Relaxed structures: MgHg2SeTe2

Films of MgHg2SeTe2 with (010) faces were cut to different thicknesses. Each has the bulk's composition, and bare surfaces. Indices refer to the conventional cell of the ordered crystal (Cm). The in-plane lattice was held at the bulk's, and all atoms relaxed.

MgHg2SeTe2 (Cm), relaxed in HSE06:
{"group": "Cm", "cell": {"a": 14.959, "b": 4.54, "c": 6.358, "beta": 115.03}, "sites": [["Hg", "2a", 0.0024, 0, 0.9883], ["Hg", "2a", 0.341, 0, 0.3465], ["Mg", "2a", 0.1555, 0.5, 0.6657], ["Se", "2a", 0.0023, 0.5, 0.751], ["Te", "2a", 0.1669, 0, 0.4237], ["Te", "2a", 0.332, 0.5, 0.0748]]}

The (010) surface of MgHg2SeTe2 (Cm), 4.5 Å film, relaxed in HSE06:
12
Lattice="13.5537 -0.0096 0 -0.0083 6.3577 0 0 0 15.2571" pbc="T T F"
Te 9.083 4.497 6.146
Te 4.454 4.574 6.16
Se 13.528 4.504 6.494
Hg 6.745 3.345 7.139
Hg 2.223 3.413 7.343
Mg 11.374 3.475 7.325
Hg 9.004 0.23 7.914
Mg 4.601 0.301 7.932
Hg 13.526 0.161 8.118
Se 6.755 1.33 8.763
Te 2.311 1.323 9.111
Te 11.235 1.391 9.097

The (010) surface of MgHg2SeTe2 (Cm), 4.5 Å film, relaxed in PBEsol:
12
Lattice="13.4734 0 0 -0.0038 6.3063 0 0 0 15.2571" pbc="T T F"
Te 4.434 4.522 6.148
Te 9.023 4.468 6.143
Se 13.457 4.48 6.462
Hg 6.709 3.318 7.16
Hg 2.209 3.39 7.348
Mg 11.311 3.47 7.352
Hg 8.947 0.237 7.909
Mg 4.576 0.316 7.905
Hg 13.447 0.165 8.097
Se 6.723 1.327 8.795
Te 2.289 1.315 9.115
Te 11.172 1.369 9.109

The (010) surface of MgHg2SeTe2 (Cm), 4.5 Å film, relaxed in r2SCAN:
12
Lattice="13.5633 -0.0156 0 -0.0111 6.3536 0 0 0 15.2571" pbc="T T F"
Te 9.09 4.483 6.129
Te 4.454 4.573 6.154
Se 13.534 4.489 6.479
Hg 6.748 3.342 7.15
Mg 11.381 3.475 7.327
Hg 2.223 3.411 7.358
Hg 9.01 0.226 7.899
Mg 4.605 0.305 7.93
Hg 13.535 0.157 8.108
Se 6.757 1.32 8.778
Te 2.314 1.314 9.128
Te 11.242 1.388 9.103

The (010) surface of MgHg2SeTe2 (Cm), 6.8 Å film, relaxed in HSE06:
18
Lattice="13.5537 -0.0096 0 -0.0083 6.3577 0 0 0 17.5141" pbc="T T F"
Te 9.033 4.722 6.237
Te 4.529 4.811 6.313
Se 13.497 4.729 6.4
Mg 11.39 3.445 6.886
Hg 6.743 3.323 7.011
Hg 2.19 3.526 6.97
Se 6.813 1.338 8.757
Te 2.232 1.368 8.757
Te 11.272 1.443 8.757
Hg 9.035 5.935 8.757
Hg 13.47 5.973 8.757
Mg 4.635 6.255 8.757
Hg 6.743 3.323 10.503
Hg 2.19 3.526 10.544
Mg 11.39 3.445 10.628
Se 13.497 4.729 11.114
Te 4.529 4.811 11.201
Te 9.033 4.722 11.277

The (010) surface of MgHg2SeTe2 (Cm), 6.8 Å film, relaxed in PBEsol:
18
Lattice="13.4734 0 0 -0.0038 6.3063 0 0 0 17.5141" pbc="T T F"
Te 8.968 4.713 6.236
Te 4.501 4.771 6.316
Se 13.434 4.725 6.386
Mg 11.326 3.448 6.916
Hg 2.178 3.502 7.023
Hg 6.707 3.312 7.057
Te 2.2 1.328 8.757
Se 6.802 1.311 8.757
Te 11.206 1.419 8.757
Hg 8.993 5.871 8.757
Hg 13.378 5.887 8.757
Mg 4.621 6.19 8.757
Hg 6.707 3.312 10.458
Hg 2.178 3.502 10.491
Mg 11.326 3.448 10.599
Se 13.434 4.725 11.128
Te 4.501 4.771 11.198
Te 8.968 4.713 11.278

The (010) surface of MgHg2SeTe2 (Cm), 6.8 Å film, relaxed in r2SCAN:
18
Lattice="13.5633 -0.0156 0 -0.0111 6.3536 0 0 0 17.5141" pbc="T T F"
Te 9.038 4.718 6.211
Te 4.533 4.823 6.315
Se 13.499 4.728 6.38
Mg 11.397 3.438 6.881
Hg 6.74 3.324 7.035
Hg 2.191 3.543 6.998
Se 6.842 1.314 8.757
Te 2.222 1.354 8.757
Te 11.271 1.443 8.757
Hg 9.061 5.853 8.757
Hg 13.454 5.931 8.757
Mg 4.644 6.272 8.757
Hg 6.74 3.324 10.479
Hg 2.191 3.543 10.516
Mg 11.397 3.438 10.633
Se 13.499 4.728 11.134
Te 4.533 4.823 11.199
Te 9.038 4.718 11.303

The (010) surface of MgHg2SeTe2 (Cm), 9.0 Å film, relaxed in HSE06:
24
Lattice="13.5537 -0.0096 0 -0.0083 6.3577 0 0 0 19.7712" pbc="T T F"
Te 9.029 4.645 6.179
Te 4.532 4.744 6.178
Se 13.517 4.64 6.384
Hg 6.73 3.347 7.127
Hg 2.238 3.528 7.097
Mg 11.374 3.552 7.143
Hg -0.006 6.268 8.424
Hg 8.887 6.283 8.401
Mg 4.653 6.286 8.49
Te 2.302 1.433 8.902
Se 6.735 1.424 8.888
Te 11.267 1.476 8.928
Te 4.486 4.66 10.843
Te 9.075 4.607 10.87
Se 13.508 4.598 10.883
Hg 6.775 3.084 11.347
Mg 11.434 3.102 11.281
Hg 2.114 3.109 11.37
Hg 13.511 0.163 12.644
Mg 4.601 0.378 12.628
Hg 9.019 0.344 12.674
Se 6.744 1.466 13.388
Te 2.256 1.471 13.592
Te 11.313 1.56 13.594

The (010) surface of MgHg2SeTe2 (Cm), 9.0 Å film, relaxed in PBEsol:
24
Lattice="13.4734 0 0 -0.0038 6.3063 0 0 0 19.7712" pbc="T T F"
Te 8.974 4.636 6.199
Te 4.502 4.683 6.169
Se 13.444 4.634 6.39
Hg 2.213 3.512 7.143
Hg 6.702 3.349 7.173
Mg 11.311 3.572 7.226
Hg 8.848 6.221 8.448
Mg 4.638 6.224 8.469
Hg 13.465 6.178 8.482
Te 2.287 1.409 8.92
Se 6.702 1.42 8.917
Te 11.201 1.457 8.969
Te 4.462 4.611 10.802
Te 9.021 4.562 10.851
Se 13.436 4.573 10.854
Hg 6.73 3.025 11.289
Hg 2.113 3.068 11.323
Mg 11.376 3.071 11.303
Mg 4.576 0.419 12.545
Hg 13.441 0.196 12.598
Hg 8.952 0.359 12.628
Se 6.709 1.481 13.381
Te 2.239 1.483 13.572
Te 11.241 1.53 13.602

The (010) surface of MgHg2SeTe2 (Cm), 9.0 Å film, relaxed in r2SCAN:
24
Lattice="13.5633 -0.0156 0 -0.0111 6.3536 0 0 0 19.7712" pbc="T T F"
Te 9.035 4.62 6.153
Te 4.537 4.749 6.176
Se 13.527 4.613 6.359
Hg 2.248 3.535 7.135
Hg 6.728 3.35 7.16
Mg 11.383 3.553 7.153
Hg -0.002 6.281 8.374
Hg 8.868 6.278 8.357
Mg 4.659 6.279 8.495
Te 2.307 1.423 8.927
Se 6.735 1.416 8.917
Te 11.27 1.462 8.929
Te 4.483 4.647 10.843
Te 9.083 4.592 10.844
Se 13.512 4.585 10.854
Mg 11.446 3.095 11.276
Hg 2.092 3.109 11.415
Hg 6.786 3.096 11.397
Hg 13.515 0.165 12.611
Mg 4.607 0.384 12.618
Hg 9.035 0.35 12.636
Se 6.75 1.444 13.412
Te 2.259 1.451 13.618
Te 11.324 1.564 13.595
